Relaxed structures: Sc2AlN3

In Sc2AlN3, every Al atom was replaced by Ga, Y or In. Each began in the structure of Sc2AlN3, and the atoms and the lattice relaxed within its symmetry.

Sc2AlN3 (Immm), relaxed in LDA (ABINIT):
{"group": "Immm", "cell": {"a": 3.031, "b": 4.374, "c": 9.066}, "sites": [["Al", "2a", 0, 0, 0], ["N", "2d", 0, 0.5, 0], ["N", "4j", 0, 0.5, 0.3442], ["Sc", "4i", 0, 0, 0.3333]]}

Sc2GaN3 (Immm), relaxed in LDA (ABINIT):
{"group": "Immm", "cell": {"a": 3.08, "b": 4.421, "c": 9.123}, "sites": [["Ga", "2a", 0, 0, 0], ["N", "2d", 0, 0.5, 0], ["N", "4j", 0, 0.5, 0.338], ["Sc", "4i", 0, 0, 0.334]]}

Sc2YN3 (Immm), relaxed in LDA (ABINIT):
{"group": "Immm", "cell": {"a": 3.22, "b": 4.588, "c": 9.689}, "sites": [["N", "2d", 0, 0.5, 0], ["N", "4j", 0, 0.5, 0.3237], ["Sc", "4i", 0, 0, 0.3318], ["Y", "2a", 0, 0, 0]]}

Sc2YN3 (Immm), relaxed in r2SCAN (VASP):
{"group": "Immm", "cell": {"a": 3.277, "b": 4.668, "c": 9.858}, "sites": [["N", "2d", 0, 0.5, 0], ["N", "4j", 0, 0.5, 0.3242], ["Sc", "4i", 0, 0, 0.3316], ["Y", "2a", 0, 0, 0]]}

Sc2InN3 (Immm), relaxed in LDA (ABINIT):
{"group": "Immm", "cell": {"a": 3.189, "b": 4.491, "c": 9.479}, "sites": [["In", "2a", 0, 0, 0], ["N", "2d", 0, 0.5, 0], ["N", "4j", 0, 0.5, 0.3239], ["Sc", "4i", 0, 0, 0.3328]]}

Sc2GaN3 (Immm), held on the lattice of Sc2AlN3, relaxed in PBEsol (VASP):
{"group": "Immm", "cell": {"a": 3.061, "b": 4.419, "c": 9.157}, "sites": [["Ga", "2a", 0, 0, 0], ["N", "2d", 0, 0.5, 0], ["N", "4j", 0, 0.5, 0.3384], ["Sc", "4i", 0, 0, 0.334]]}

Sc2GaN3 (Immm), held on the lattice of Sc2AlN3, relaxed in LDA (ABINIT):
{"group": "Immm", "cell": {"a": 3.031, "b": 4.374, "c": 9.066}, "sites": [["Ga", "2a", 0, 0, 0], ["N", "2d", 0, 0.5, 0], ["N", "4j", 0, 0.5, 0.3384], ["Sc", "4i", 0, 0, 0.3339]]}

Sc2GaN3 (Immm), held on the lattice of Sc2AlN3, relaxed in r2SCAN (VASP):
{"group": "Immm", "cell": {"a": 3.072, "b": 4.446, "c": 9.208}, "sites": [["Ga", "2a", 0, 0, 0], ["N", "2d", 0, 0.5, 0], ["N", "4j", 0, 0.5, 0.3394], ["Sc", "4i", 0, 0, 0.3342]]}
